Monoclinic EuTiB3 from first principles

The starting structure is that of HoMoB3 (P21/m), with Ho replaced by Eu, and Mo replaced by Ti.

VASP relaxed the atoms and the lattice in PBE+U, with PBE PAW potentials (B, Ti_pv, Eu), a 520 eV cutoff, Gaussian smearing of 0.1 eV, U = 6 eV on Eu f and 9×4×3 k-points along the computed cell's own vectors. The spins are collinear and spin–orbit coupling is left out, so no moment has an orbital part. An atom's moment is the part within a sphere round it, so the atoms' moments needn't add up to the cell's. In a test, a search of spin orders like the one below ended with antiparallel spins for three in four known antiferromagnets, and with parallel ones for seven in eight ferromagnets.

Computing times, on virtual CPUs of a shared Intel Xeon server
Method | k-points | Work | Runs | Total CPU time
PBE+U (VASP) | 9×4×3 | 1 cell of 20 atoms, relaxed | 16 | 26 h
A total includes any relaxation, mostly from another method's geometry, and further runs for band edges, spin states, other properties or references, whose cells and meshes can differ.

The PBE+U formation energy is against the pure elements, each relaxed by the same method, and has no fitted corrections. In a test on known compounds, such values lay typically 0.05 eV per atom from measured enthalpies, and over 0.18 in one case of ten. It doesn't show whether the crystal is stable against other compounds.

Net spin moment of the 20-atom cell: PBE+U gives 0.00 μB
Formation energy: PBE+U gives −0.434 eV/atom
Volume: PBE+U gives 12.31 Å³ per atom

In PBE+U the state given has antiparallel spins that cancel, and no gap or one of under 0.1 eV. Its spins started with sizes of 7 μB on Eu. The cell was doubled to hold this order. The crystal was first relaxed from a start with parallel spins, and two other patterns of signs were then tried at that geometry. The lower lay 3 meV per atom of Eu below the first state, so it was relaxed in its turn and is the one given. The first had parallel spins, with a net moment of 28.39 μB for this cell. So small a difference leaves the true order open. The relaxation kept the symmetry of the atoms and their starting spins. Any distortions of under 0.02 Å were then averaged out.

The crystal is monoclinic (P21/m). Its 20-atom cell in POSCAR format:
EuTiB3
1.0
0 3.1429 0
3.7219 0 6.969
7.2381 0 -7.4978
B Ti Eu
12 4 4
Direct
0.75 0.2897 0.7526
0.25 0.7103 0.2474
0.75 0.0449 0.0395
0.25 0.9551 0.9605
0.75 0.2129 0.2081
0.25 0.7871 0.7919
0.75 0.7897 0.2526
0.25 0.2103 0.7474
0.75 0.5449 0.5395
0.25 0.4551 0.4605
0.75 0.7129 0.7081
0.25 0.2871 0.2919
0.75 0.5225 0.3107
0.25 0.4775 0.6893
0.75 0.0225 0.8107
0.25 0.9775 0.1893
0.75 0.6708 0.9688
0.25 0.3292 0.0312
0.75 0.1708 0.4688
0.25 0.8292 0.5312

Spin moments in μB, in the same order of atoms:
PBE+U: −0.01 −0.01 −0.02 −0.02 −0.01 −0.01 0.01 0.01 0.02 0.02 0.01 0.01 0.01 0.01 −0.01 −0.01 6.73 6.73 −6.73 −6.73